Relaxed structures: Ga2I3

Films of Ga2I3 were cut with (100) or (110) faces. Each has the bulk's composition, and bare surfaces. The in-plane lattice was held at the bulk's, and all atoms relaxed.

Ga2I3 (P21/c), relaxed in PBEsol (GPAW):
{"group": "P2_1/c", "cell": {"a": 7.604, "b": 8.319, "c": 13.589, "beta": 122.38}, "sites": [["Ga", "4e", 0.128, 0.5984, 0.5612], ["Ga", "4e", 0.2628, 0.1158, 0.8003], ["I", "4e", 0.0495, 0.1578, 0.4044], ["I", "4e", 0.3182, 0.707, 0.4593], ["I", "4e", 0.4159, 0.0213, 0.2625]]}

The (100) surface of Ga2I3 (P21/c), 12.8 Å film, relaxed in PBEsol (GPAW):
40
Lattice="13.5847 0 0 0 8.3193 0 0 0 24.7574" pbc="T T F"
I 7.661 0.156 6.59
I 0.869 4.003 6.59
I 4.783 5.78 7.471
I 11.575 6.699 7.471
Ga 0.016 1.344 8.291
Ga 6.809 2.816 8.291
Ga 2.497 4.924 8.379
Ga 9.29 7.555 8.379
I 4.197 1.265 8.79
I 10.99 2.895 8.79
I 8.206 5.543 9.689
I 1.414 6.936 9.689
Ga 9.803 0.881 10.029
Ga 3.011 3.278 10.029
Ga 12.282 5.508 10.466
Ga 5.49 6.971 10.466
I 7.617 1.771 11.179
I 0.825 2.389 11.179
I 4.606 4.212 11.872
I 11.398 8.267 11.872
I 3.544 0.052 12.886
I 10.336 4.107 12.886
I 0.533 5.93 13.578
I 7.325 6.549 13.578
Ga 9.452 1.348 14.291
Ga 2.66 2.812 14.291
Ga 11.932 5.041 14.728
Ga 5.139 7.438 14.728
I 13.529 1.383 15.068
I 6.736 2.777 15.068
I 3.953 5.425 15.967
I 10.745 7.054 15.967
Ga 5.653 0.765 16.378
Ga 12.445 3.395 16.378
Ga 8.133 5.503 16.466
Ga 1.341 6.975 16.466
I 3.367 1.621 17.287
I 10.16 2.539 17.287
I 0.488 4.316 18.167
I 7.281 8.163 18.167

The (110) surface of Ga2I3 (P21/c), 10.2 Å film, relaxed in PBEsol (GPAW):
40
Lattice="13.5847 0.0018 0 -4.0744 10.509 0 0 0 22.5254" pbc="T T F"
I 1.781 8.477 6.299
I -1.235 4.171 6.617
Ga 10.484 1.681 7.187
Ga 6.333 3.338 7.316
I 5.147 5.678 7.596
Ga 10.125 6.186 8.087
Ga 0.399 7.779 8.301
I -1.949 8.961 8.443
I 4.907 1.412 8.463
Ga -0.041 5.42 8.623
I 4.861 9.668 8.589
I 8.611 3.38 8.923
I 12.673 1.022 9.137
I 1.927 3.88 9.378
I 8.004 7.267 10.019
Ga 6.991 9.683 10.097
Ga 3.851 6.206 10.48
I -1.853 5.255 10.605
I 1.535 8.447 10.605
Ga 6.948 0.915 10.674
I 2.542 0.819 11.92
I 5.93 4.011 11.92
Ga -2.871 8.351 11.852
Ga 0.226 3.06 12.046
Ga 6.597 10.093 12.428
I 9.658 2.001 12.506
I 2.15 5.386 13.148
I 4.988 8.246 13.389
I 9.05 5.888 13.603
Ga 4.118 3.845 13.903
I 8.726 10.108 13.936
I 6.026 0.304 14.083
I -0.83 7.853 14.063
Ga 3.678 1.486 14.225
Ga 7.537 3.081 14.438
I -1.07 3.588 14.929
Ga -2.256 5.928 15.21
Ga 7.178 7.586 15.338
I 5.312 5.094 15.908
I 2.296 0.789 16.227
